Relaxed structures: TiO2

In TiO2, every O atom was replaced by S or Se. Each began in the structure of TiO2, and the atoms and the lattice relaxed within its symmetry.

TiO2 (I41/amd), relaxed in vdW-DF-cx (VASP):
{"group": "I4_1/amd", "origin": 2, "cell": {"a": 3.795, "c": 9.519}, "sites": [["O", "8e", 0, 0.25, 0.1661], ["Ti", "4b", 0, 0.25, 0.375]]}

TiO2 (I41/amd), relaxed in SOGGA (VASP):
{"group": "I4_1/amd", "origin": 2, "cell": {"a": 3.771, "c": 9.532}, "sites": [["O", "8e", 0, 0.25, 0.0828], ["Ti", "4a", 0, 0.25, 0.875]]}

TiS2 (I41/amd), unstable to distortion according to a learned potential, relaxed in vdW-DF-cx (VASP):
{"group": "I4_1/amd", "origin": 2, "cell": {"a": 4.798, "c": 9.82}, "sites": [["S", "8e", 0, 0.25, 0.1185], ["Ti", "4a", 0, 0.25, 0.875]]}

TiS2 (I41/amd), unstable to distortion according to a learned potential, relaxed in SOGGA (VASP):
{"group": "I4_1/amd", "origin": 2, "cell": {"a": 4.761, "c": 9.737}, "sites": [["S", "8e", 0, 0.25, 0.1307], ["Ti", "4b", 0, 0.25, 0.375]]}

TiS2 (I41/amd), unstable to distortion according to a learned potential, relaxed in r2SCAN+D3(BJ)-ATM (our DFT code):
{"group": "I4_1/amd", "origin": 2, "cell": {"a": 4.812, "c": 10.153}, "sites": [["S", "8e", 0, 0.25, 0.1097], ["Ti", "4a", 0, 0.25, 0.875]]}

TiSe2 (I41/amd), unstable to distortion according to a learned potential, relaxed in vdW-DF-cx (VASP):
{"group": "I4_1/amd", "origin": 2, "cell": {"a": 5.046, "c": 10.091}, "sites": [["Se", "8e", 0, 0.25, 0.126], ["Ti", "4a", 0, 0.25, 0.875]]}

TiSe2 (I41/amd), unstable to distortion according to a learned potential, relaxed in SOGGA (VASP):
{"group": "I4_1/amd", "origin": 2, "cell": {"a": 5.001, "c": 9.976}, "sites": [["Se", "8e", 0, 0.25, 0.1277], ["Ti", "4a", 0, 0.25, 0.875]]}

TiSe2 (I41/amd), unstable to distortion according to a learned potential, relaxed in r2SCAN+D3(BJ)-ATM (our DFT code):
{"group": "I4_1/amd", "origin": 2, "cell": {"a": 5.063, "c": 10.449}, "sites": [["Se", "8e", 0, 0.25, 0.1341], ["Ti", "4b", 0, 0.25, 0.375]]}
